HfFeIr2Co2Ga2 (P-4m2)

HfFeIr2Co2Ga2 was modelled from HfMnIr2Co2Ga2 (P-4m2) by replacing Mn by Fe.

Structure relaxed by PBEsol in the program VASP. Also run on that structure: the hybrid HSE06 (our DFT code).

Computing times, on virtual CPUs of a shared AMD EPYC server
Method | k-points | One run
PBEsol (VASP) | 10×10×7 | not given
mBEEF (VASP) | 10×10×7 | not given
HSE06 (our DFT code) | 8×8×6 | 88 s on 16 CPUs
HISS (our DFT code) | 8×8×6 | 88 s on 16 CPUs
PBEsol+DMFT (w2dynamics) | 10×10×6 | not given
One run is the wall time to compute the 8-atom cell from scratch, at fixed geometry with those k-points, plus any analysis of its bands, orbitals and charges, which differs between methods. DMFT's k-points and times are for primitive cells, which can have fewer atoms, and one run covers its bands and all the iterations of its loop.

The anisotropy is the energy with the spins across an axis, as a mean over such directions, less that with them along it. Here that axis is the crystal's main axis of symmetry. It is the spin-orbit part alone, with no dipolar or shape energy, for a perfectly ordered crystal at 0 K, from the magnetic force theorem on a finer k-mesh than the one listed (in the first method, 16×16×10). In tests on 17 metals, PBEsol gave the measured sign for 16, but came within a factor of two for only 10. HSE06 tends to make a metal's bands too wide and its moments too large, so a GGA is often nearer to measurement. Bulk HfFeIr2Co2Ga2 was computed with parallel spins. At its relaxed geometry under PBEsol, one antiparallel start ends within 15 meV per magnetic atom, so the true order is left open.

The crystal is tetragonal (P-4m2). Its primitive cell in JSON:
{"lattice_angstrom": [[4.0096, 0.0, 0.0], [0.0, 4.0096, 0.0], [0.0, 0.0, 6.6374]], "species": ["Fe", "Co", "Co", "Ga", "Ga", "Hf", "Ir", "Ir"], "fractional": [[0.5, 0.5, 0.5], [0.0, 0.5, 0.2755], [0.5, 0.0, 0.7245], [0.5, 0.5, 0.0], [0.0, 0.0, 0.5], [0.0, 0.0, 0.0], [0.0, 0.5, 0.7367], [0.5, 0.0, 0.2633]]}

Formation energy (eV/atom): PBEsol gives −0.448
Spin moment per atom (μB): PBEsol gives 0.49, HSE06 gives 0.75
Volume per atom (Å³): PBEsol gives 13.34
Magnetocrystalline anisotropy (positive for an easy axis), in meV/atom: PBEsol gives −0.066

It has no band gap in PBEsol, and the states at the Fermi level are mainly Co d and Fe d. It has none in HSE06 or HISS either. r2SCAN in our DFT code has no result, as it relaxes the crystal to another structure. Dynamical mean-field theory (PBEsol+DMFT in w2dynamics; U = 7.3 eV and J = 0.88 eV on Co d; U = 6.6 eV and J = 0.82 eV on Fe d) describes the paramagnet at 600 K. Such results depend on U and J. The paramagnet is a bad metal, in which d electrons of Fe scatter too strongly to form quasiparticles, so it has no mass enhancement. It has unscreened d moments of up to 2.5 μB.

At 0 K, the machine-learned potential PET-OMat-S finds no imaginary vibration in a supercell of 64 atoms.